Relaxed structures: ZrTe2

A uniaxial stress strained a sheet of ZrTe2 along a shortest lattice vector. Positive strain is tensile. The atoms and the rest of the lattice relaxed, so that the only stress is the imposed one.

A sheet of ZrTe2, -0.5% uniaxial strain along a shortest lattice vector, relaxed in PBEsol (GPAW):
3
Lattice="-1.9232 -3.3517 0 3.8463 0 0 0 0 16.4564" pbc="T T F"
Te 0 -2.23 6.41
Zr 0 0 8.228
Te 1.923 -1.121 10.047

A sheet of ZrTe2, +0.5% uniaxial strain along a shortest lattice vector, relaxed in PBEsol (GPAW):
3
Lattice="-1.9425 -3.344 0 3.885 0 0 0 0 16.4564" pbc="T T F"
Te 0 -2.234 6.416
Zr 0 0 8.228
Te 1.942 -1.11 10.04

A sheet of ZrTe2, +1% uniaxial strain along a shortest lattice vector, relaxed in PBEsol (GPAW):
3
Lattice="-1.9521 -3.3405 0 3.9043 0 0 0 0 16.4564" pbc="T T F"
Te 0 -2.235 6.42
Zr 0 0 8.228
Te 1.952 -1.105 10.036

A sheet of ZrTe2, +1% uniaxial strain along a shortest lattice vector, other dimensions held, relaxed in PBEsol (GPAW):
3
Lattice="-1.9521 -3.3477 0 3.9043 0 0 0 0 16.4564" pbc="T T F"
Te 0 -2.239 6.422
Zr 0 0 8.228
Te 1.952 -1.109 10.035
